CsHg2GaTe4 (I222)

The starting structure is a calculated one from the Alexandria database (agm004774622).

How was it computed?
The geometry is from HSE06 (our DFT code, 420 eV cutoff) under symmetry constraints. Single-point runs followed with r2SCAN+D4+SOC (our DFT code). Values from r2SCAN (our DFT code) follow a separate relaxation.

Computing times, on virtual CPUs of a shared AMD EPYC server
Method | k-points | One run
HSE06 (our DFT code) | 4×4×4 | 2.9 min on 4 CPUs
HSE06 (VASP) | 2×2×2 | not given
r2SCAN (our DFT code) | 4×4×4 | 98 s on 1 CPU
rMS-RPBEl (VASP) | 4×4×4 | not given
r2SCAN+D4+SOC (our DFT code) | 4×4×4 | 3 min on 2 CPUs
HSEsol (VASP) | 2×2×2 | not given
One run is the wall time to compute the 8-atom cell from scratch, at fixed geometry with those k-points, plus any analysis of its bands, orbitals and charges, which differs between methods. Semilocal runs correct the energies, forces and stresses of HSE06 (VASP) for a coarse k-mesh, and a single run's time leaves them out.

Where are the atoms?
The crystal is orthorhombic (I222). Its primitive cell in POSCAR format:
CsHg2GaTe4
1.0
-3.5952 4.5949 4.9801
3.5952 -4.5949 4.9801
3.5952 4.5949 -4.9801
Ga Te Cs Hg
1 4 1 2
Direct
0.5 0.5 0
0.5193 0.5514 0.3765
0.1749 0.1428 0.6235
0.4807 0.8572 0.0321
0.8251 0.4486 0.9679
0 0 0
0.6665 0.1665 0.5
0.3335 0.8335 0.5

Cs has 8 Te at 3.99 to 4.08 Å; Ga has 4 Te at 2.64 Å.

What does the calculation predict?
Property | HSE06 | r2SCAN | r2SCAN+D4+SOC
Band gap (eV) | 2.06 | 1.57 | 1.44
Formation energy (eV/atom) | −0.554 | −0.540 | n/a
Volume per atom (Å³) | 41.13 | 40.08 | n/a
Harmonic-mean electron mass (m_e) | n/a | 0.248 | 0.257
Harmonic-mean hole mass (m_e) | n/a | n/a | 0.80

In HSE06 the gap is direct; the valence edge is mainly Te p. rMS-RPBEl in the program VASP disagrees on the harmonic-mean hole mass, giving 1.07 m_e. PBEsol in our DFT code disagrees on the formation energy, giving −0.393 eV/atom.

What is known of its stability?
At 0 K, PBEsol in our DFT code finds no imaginary vibration at the zone centre.